Crystal record: KAu3S2 (P-3m1)

This crystal was built from CsAu3S2 (P-3m1) by replacing Cs by K.

The geometry is from HSE06 (VASP, 450 eV cutoff) under symmetry constraints. Values from r2SCAN (VASP) and the machine-learned potential SevenNet-0 follow a separate relaxation.

Computing times, on virtual CPUs of a shared Intel Xeon server
Method | k-points | One run
HSE06 (VASP) | 4×4×4 | not given
r2SCAN (VASP) | 5×5×5 | not given
r2SCAN+D3(BJ) (GPAW) | 5×5×5 | 3.3 min on 2 CPUs
MS1 (VASP) | 5×5×5 | not given
B1WC (VASP) | 3×3×3 | not given
SevenNet-0 | n/a | under 1 s on 1 CPU
One run is the wall time to compute the 6-atom cell from scratch, at fixed geometry with those k-points, plus any analysis of its bands, orbitals and charges, which differs between methods. Semilocal runs correct the energies, forces and stresses of HSE06 (VASP) for a coarse k-mesh, and a single run's time leaves them out.

The formation energy's elemental references include the S8 molecule.

Property | Method and value
Band gap (eV) | HSE06 gives 2.70, r2SCAN gives 1.91
Formation energy (eV/atom) | HSE06 gives −0.497, r2SCAN gives −0.509, SevenNet-0 gives −0.452
Volume per atom (Å³) | HSE06 gives 29.34, r2SCAN gives 27.08, SevenNet-0 gives 29.62
Bulk modulus (GPa) | SevenNet-0 gives 11
Harmonic-mean hole mass (m_e) | r2SCAN gives 0.45
Shear modulus (GPa) | SevenNet-0 gives 2

In HSE06 the gap is indirect; the valence edge is mainly Au d. Local-orbital PBEsol in the program SIESTA disagrees on the volume per atom, giving 24.67 Å³. PBEsol in the program Quantum ESPRESSO disagrees on the band gap, giving 1.16 eV.

At 0 K, PBEsol in the program Quantum ESPRESSO finds no imaginary vibration at the zone centre, though SevenNet-0 finds a vibration that is very soft or unstable.

The crystal is trigonal (P-3m1). Its primitive cell in JSON:
{"lattice_angstrom": [[6.1823, 0.0, 0.0], [-3.0912, 5.354, 0.0], [0.0, 0.0, 5.3184]], "species": ["S", "S", "K", "Au", "Au", "Au"], "fractional": [[0.3333, 0.6667, 0.219], [0.6667, 0.3333, 0.781], [0.0, 0.0, 0.0], [0.5, 0.0, 0.5], [0.0, 0.5, 0.5], [0.5, 0.5, 0.5]]}